Relaxed structures: NiAg2CuSn2

In NiAg2CuSn2, every Ni atom was replaced by Co, Pd or Pt. Each began in the structure of NiAg2CuSn2, and the atoms and the lattice relaxed within its symmetry.

PdAg2CuSn2 (Immm), held on the lattice of NiAg2CuSn2, relaxed in PBEsol (VASP):
{"group": "Immm", "cell": {"a": 3.955, "b": 4.18, "c": 12.618}, "sites": [["Ag", "4i", 0, 0, 0.1403], ["Cu", "2b", 0, 0.5, 0.5], ["Pd", "2d", 0, 0.5, 0], ["Sn", "4i", 0, 0, 0.3525]]}
